Relaxed structures: C4H8N2O3

Hydrostatic pressure was applied to C4H8N2O3. The atoms and the lattice relaxed at each pressure.

C4H8N2O3 (P21), relaxed in HSE06+D3 (VASP):
{"group": "P2_1", "cell": {"a": 5.045, "b": 6.671, "c": 8.004, "beta": 91.5}, "sites": [["C", "2a", 0.0566, 0.1612, 0.4775], ["C", "2a", 0.1737, 0.2068, 0.3073], ["C", "2a", 0.2593, 0.0119, 0.224], ["C", "2a", 0.319, 0.041, 0.0418], ["H", "2a", 0.0199, 0.2792, 0.231], ["H", "2a", 0.0748, 0.5712, 0.0179], ["H", "2a", 0.0958, 0.9056, 0.2338], ["H", "2a", 0.1416, 0.1079, 0.816], ["H", "2a", 0.3396, 0.4694, 0.4004], ["H", "2a", 0.433, 0.9483, 0.2879], ["H", "2a", 0.438, 0.7801, 0.6202], ["H", "2a", 0.4421, 0.4104, 0.2111], ["N", "2a", 0.1128, 0.0762, 0.9399], ["N", "2a", 0.3964, 0.349, 0.3254], ["O", "2a", 0.1914, 0.6359, 0.5241], ["O", "2a", 0.2106, 0.1478, 0.601], ["O", "2a", 0.4497, 0.5329, 0.0087]]}

C4H8N2O3 (P21), relaxed in rVV10 (our DFT code):
{"group": "P2_1", "cell": {"a": 5.072, "b": 6.643, "c": 8.07, "beta": 92.31}, "sites": [["C", "2a", 0.0641, 0.1649, 0.4804], ["C", "2a", 0.1743, 0.2059, 0.3081], ["C", "2a", 0.2589, 0.0075, 0.2264], ["C", "2a", 0.321, 0.0376, 0.0451], ["H", "2a", 0.0182, 0.2778, 0.2311], ["H", "2a", 0.0742, 0.5702, 0.0189], ["H", "2a", 0.0936, 0.9013, 0.2346], ["H", "2a", 0.1449, 0.1091, 0.817], ["H", "2a", 0.3443, 0.4748, 0.3951], ["H", "2a", 0.4321, 0.9428, 0.2926], ["H", "2a", 0.4322, 0.7824, 0.6222], ["H", "2a", 0.4421, 0.4101, 0.2061], ["N", "2a", 0.1145, 0.0743, 0.9403], ["N", "2a", 0.3998, 0.3511, 0.3222], ["O", "2a", 0.1856, 0.6408, 0.5187], ["O", "2a", 0.2242, 0.1537, 0.6034], ["O", "2a", 0.4457, 0.5302, 0.0027]]}

C4H8N2O3 (P21), relaxed in r2SCAN+D3(BJ) (our DFT code):
{"group": "P2_1", "cell": {"a": 5.043, "b": 6.59, "c": 8.016, "beta": 92.02}, "sites": [["C", "2a", 0.0636, 0.1638, 0.4803], ["C", "2a", 0.1738, 0.2066, 0.3079], ["C", "2a", 0.2575, 0.0078, 0.2262], ["C", "2a", 0.3225, 0.0392, 0.0453], ["H", "2a", 0.0184, 0.2793, 0.2315], ["H", "2a", 0.0708, 0.5707, 0.0188], ["H", "2a", 0.0911, 0.9025, 0.2335], ["H", "2a", 0.1484, 0.1097, 0.8177], ["H", "2a", 0.344, 0.4736, 0.3954], ["H", "2a", 0.429, 0.9423, 0.2929], ["H", "2a", 0.4345, 0.7807, 0.6213], ["H", "2a", 0.4442, 0.4085, 0.2073], ["N", "2a", 0.1173, 0.0758, 0.9407], ["N", "2a", 0.3997, 0.3499, 0.3227], ["O", "2a", 0.1845, 0.6388, 0.5184], ["O", "2a", 0.2238, 0.1518, 0.6017], ["O", "2a", 0.4449, 0.5337, 0.0017]]}

C4H8N2O3 (P21), at 1 GPa, relaxed in HSE06+D3 (VASP):
{"group": "P2_1", "cell": {"a": 5.001, "b": 6.517, "c": 7.955, "beta": 92.39}, "sites": [["C", "2a", 0.0614, 0.1653, 0.4793], ["C", "2a", 0.1742, 0.206, 0.3072], ["C", "2a", 0.2609, 0.0054, 0.2267], ["C", "2a", 0.3238, 0.037, 0.045], ["H", "2a", 0.0161, 0.2765, 0.229], ["H", "2a", 0.0723, 0.5687, 0.0194], ["H", "2a", 0.095, 0.8976, 0.2341], ["H", "2a", 0.1475, 0.1099, 0.8163], ["H", "2a", 0.3419, 0.4769, 0.3959], ["H", "2a", 0.4331, 0.7838, 0.6226], ["H", "2a", 0.4352, 0.9402, 0.2937], ["H", "2a", 0.4392, 0.4129, 0.2056], ["N", "2a", 0.1171, 0.0736, 0.9398], ["N", "2a", 0.3976, 0.3527, 0.3219], ["O", "2a", 0.1888, 0.6408, 0.521], ["O", "2a", 0.2199, 0.1558, 0.604], ["O", "2a", 0.4417, 0.5316, 0.0022]]}

C4H8N2O3 (P21), at 1 GPa, relaxed in rVV10 (our DFT code):
{"group": "P2_1", "cell": {"a": 5.027, "b": 6.488, "c": 8.018, "beta": 93.41}, "sites": [["C", "2a", 0.0677, 0.1687, 0.4814], ["C", "2a", 0.1733, 0.2046, 0.3073], ["C", "2a", 0.2624, 0.0009, 0.2295], ["C", "2a", 0.3284, 0.0333, 0.0489], ["H", "2a", 0.012, 0.273, 0.2277], ["H", "2a", 0.0689, 0.5682, 0.0211], ["H", "2a", 0.0961, 0.8916, 0.2348], ["H", "2a", 0.1536, 0.1109, 0.8172], ["H", "2a", 0.343, 0.483, 0.3905], ["H", "2a", 0.4297, 0.788, 0.6251], ["H", "2a", 0.435, 0.4136, 0.2002], ["H", "2a", 0.4369, 0.9363, 0.2997], ["N", "2a", 0.1216, 0.0713, 0.94], ["N", "2a", 0.3977, 0.3558, 0.3183], ["O", "2a", 0.1842, 0.6461, 0.5169], ["O", "2a", 0.2326, 0.1609, 0.6058], ["O", "2a", 0.4348, 0.5284, 0.9945]]}

C4H8N2O3 (P21), at 1 GPa, relaxed in r2SCAN+D3(BJ) (our DFT code):
{"group": "P2_1", "cell": {"a": 4.994, "b": 6.442, "c": 7.962, "beta": 93.04}, "sites": [["C", "2a", 0.067, 0.1679, 0.4815], ["C", "2a", 0.1724, 0.2056, 0.3072], ["C", "2a", 0.2587, 0.0012, 0.2289], ["C", "2a", 0.3282, 0.035, 0.0488], ["H", "2a", 0.0121, 0.2757, 0.2286], ["H", "2a", 0.0672, 0.5689, 0.0215], ["H", "2a", 0.0902, 0.894, 0.2332], ["H", "2a", 0.1565, 0.1117, 0.8174], ["H", "2a", 0.3445, 0.4813, 0.3906], ["H", "2a", 0.4309, 0.935, 0.2995], ["H", "2a", 0.4312, 0.785, 0.6245], ["H", "2a", 0.4384, 0.4113, 0.2012], ["N", "2a", 0.1231, 0.0732, 0.94], ["N", "2a", 0.3987, 0.3539, 0.3186], ["O", "2a", 0.1834, 0.644, 0.5159], ["O", "2a", 0.2323, 0.1591, 0.604], ["O", "2a", 0.4354, 0.5316, 0.9938]]}

C4H8N2O3 (P21), at 2 GPa, relaxed in HSE06+D3 (VASP):
{"group": "P2_1", "cell": {"a": 4.956, "b": 6.4, "c": 7.907, "beta": 93.48}, "sites": [["C", "2a", 0.0642, 0.1679, 0.4798], ["C", "2a", 0.1718, 0.2045, 0.306], ["C", "2a", 0.2631, 0, 0.2288], ["C", "2a", 0.3306, 0.034, 0.0481], ["H", "2a", 0.0083, 0.2714, 0.2255], ["H", "2a", 0.0673, 0.5675, 0.0225], ["H", "2a", 0.0961, 0.8899, 0.2327], ["H", "2a", 0.1559, 0.1115, 0.8154], ["H", "2a", 0.3391, 0.4837, 0.3913], ["H", "2a", 0.4313, 0.4156, 0.1999], ["H", "2a", 0.4323, 0.7889, 0.6254], ["H", "2a", 0.4382, 0.9351, 0.3001], ["N", "2a", 0.1238, 0.0718, 0.9387], ["N", "2a", 0.3941, 0.3566, 0.318], ["O", "2a", 0.1884, 0.6454, 0.5192], ["O", "2a", 0.2281, 0.1599, 0.6052], ["O", "2a", 0.4312, 0.5307, 0.9945]]}

C4H8N2O3 (P21), at 2 GPa, relaxed in rVV10 (our DFT code):
{"group": "P2_1", "cell": {"a": 4.986, "b": 6.371, "c": 7.979, "beta": 94.26}, "sites": [["C", "2a", 0.069, 0.1709, 0.4812], ["C", "2a", 0.1708, 0.2034, 0.3059], ["C", "2a", 0.2636, 0.9958, 0.2308], ["C", "2a", 0.334, 0.0307, 0.0512], ["H", "2a", 0.0052, 0.2691, 0.2246], ["H", "2a", 0.0649, 0.5673, 0.0242], ["H", "2a", 0.0961, 0.8843, 0.2331], ["H", "2a", 0.1611, 0.1128, 0.8163], ["H", "2a", 0.3407, 0.4891, 0.3868], ["H", "2a", 0.4282, 0.4164, 0.1953], ["H", "2a", 0.4292, 0.7917, 0.6281], ["H", "2a", 0.4389, 0.9311, 0.3044], ["N", "2a", 0.1273, 0.0699, 0.9388], ["N", "2a", 0.3946, 0.3592, 0.3147], ["O", "2a", 0.1848, 0.6493, 0.5164], ["O", "2a", 0.2379, 0.1651, 0.6065], ["O", "2a", 0.4258, 0.5284, 0.9879]]}

C4H8N2O3 (P21), at 2 GPa, relaxed in r2SCAN+D3(BJ) (our DFT code):
{"group": "P2_1", "cell": {"a": 4.954, "b": 6.32, "c": 7.923, "beta": 93.89}, "sites": [["C", "2a", 0.0676, 0.17, 0.4809], ["C", "2a", 0.1698, 0.2044, 0.3055], ["C", "2a", 0.2609, 0.996, 0.2302], ["C", "2a", 0.3344, 0.0323, 0.0511], ["H", "2a", 0.0052, 0.2714, 0.2248], ["H", "2a", 0.0628, 0.5671, 0.0244], ["H", "2a", 0.0918, 0.886, 0.2317], ["H", "2a", 0.1639, 0.1131, 0.8166], ["H", "2a", 0.3414, 0.4878, 0.3872], ["H", "2a", 0.4307, 0.4151, 0.1962], ["H", "2a", 0.4309, 0.7894, 0.6278], ["H", "2a", 0.4342, 0.9303, 0.3042], ["N", "2a", 0.1292, 0.0712, 0.9388], ["N", "2a", 0.395, 0.3579, 0.3149], ["O", "2a", 0.1848, 0.6474, 0.5162], ["O", "2a", 0.2364, 0.1631, 0.6045], ["O", "2a", 0.4259, 0.5322, 0.9872]]}

C4H8N2O3 (P21), at 3 GPa, relaxed in HSE06+D3 (VASP):
{"group": "P2_1", "cell": {"a": 4.92, "b": 6.3, "c": 7.871, "beta": 94.27}, "sites": [["C", "2a", 0.0653, 0.1697, 0.4795], ["C", "2a", 0.1696, 0.2034, 0.3046], ["C", "2a", 0.2647, 0.9956, 0.23], ["C", "2a", 0.336, 0.0318, 0.0501], ["H", "2a", 0.0022, 0.2675, 0.2224], ["H", "2a", 0.0635, 0.5667, 0.0251], ["H", "2a", 0.0966, 0.8834, 0.231], ["H", "2a", 0.1625, 0.1132, 0.8146], ["H", "2a", 0.337, 0.4889, 0.3883], ["H", "2a", 0.4248, 0.4184, 0.1955], ["H", "2a", 0.4319, 0.7923, 0.6281], ["H", "2a", 0.4405, 0.9307, 0.3044], ["N", "2a", 0.1292, 0.0707, 0.9376], ["N", "2a", 0.3912, 0.3597, 0.3148], ["O", "2a", 0.189, 0.6481, 0.519], ["O", "2a", 0.233, 0.1637, 0.6058], ["O", "2a", 0.4228, 0.5308, 0.9886]]}

C4H8N2O3 (P21), at 3 GPa, relaxed in rVV10 (our DFT code):
{"group": "P2_1", "cell": {"a": 4.951, "b": 6.275, "c": 7.947, "beta": 94.94}, "sites": [["C", "2a", 0.0689, 0.1724, 0.4805], ["C", "2a", 0.1678, 0.2024, 0.3043], ["C", "2a", 0.2646, 0.9916, 0.2316], ["C", "2a", 0.339, 0.0288, 0.053], ["H", "2a", 0.0015, 0.7654, 0.7785], ["H", "2a", 0.0613, 0.5667, 0.0269], ["H", "2a", 0.0963, 0.8781, 0.2314], ["H", "2a", 0.1676, 0.1143, 0.8154], ["H", "2a", 0.3376, 0.4941, 0.3838], ["H", "2a", 0.4214, 0.4191, 0.191], ["H", "2a", 0.4299, 0.795, 0.631], ["H", "2a", 0.4405, 0.9272, 0.308], ["N", "2a", 0.1325, 0.069, 0.9376], ["N", "2a", 0.3908, 0.3622, 0.3115], ["O", "2a", 0.1866, 0.6517, 0.5167], ["O", "2a", 0.2412, 0.1677, 0.6065], ["O", "2a", 0.4177, 0.5289, 0.9823]]}

C4H8N2O3 (P21), at 3 GPa, relaxed in r2SCAN+D3(BJ) (our DFT code):
{"group": "P2_1", "cell": {"a": 4.919, "b": 6.22, "c": 7.889, "beta": 94.63}, "sites": [["C", "2a", 0.067, 0.1714, 0.4799], ["C", "2a", 0.1666, 0.2032, 0.3038], ["C", "2a", 0.263, 0.9916, 0.2313], ["C", "2a", 0.34, 0.0302, 0.0532], ["H", "2a", 0.002, 0.7667, 0.7787], ["H", "2a", 0.0589, 0.5658, 0.0268], ["H", "2a", 0.0939, 0.8787, 0.2303], ["H", "2a", 0.1703, 0.1141, 0.8159], ["H", "2a", 0.3369, 0.4934, 0.3843], ["H", "2a", 0.4225, 0.4187, 0.1918], ["H", "2a", 0.4322, 0.7937, 0.6309], ["H", "2a", 0.4374, 0.9271, 0.3083], ["N", "2a", 0.1347, 0.0699, 0.9379], ["N", "2a", 0.3902, 0.3617, 0.3115], ["O", "2a", 0.1874, 0.6503, 0.5171], ["O", "2a", 0.2387, 0.1654, 0.6046], ["O", "2a", 0.4174, 0.5327, 0.9815]]}
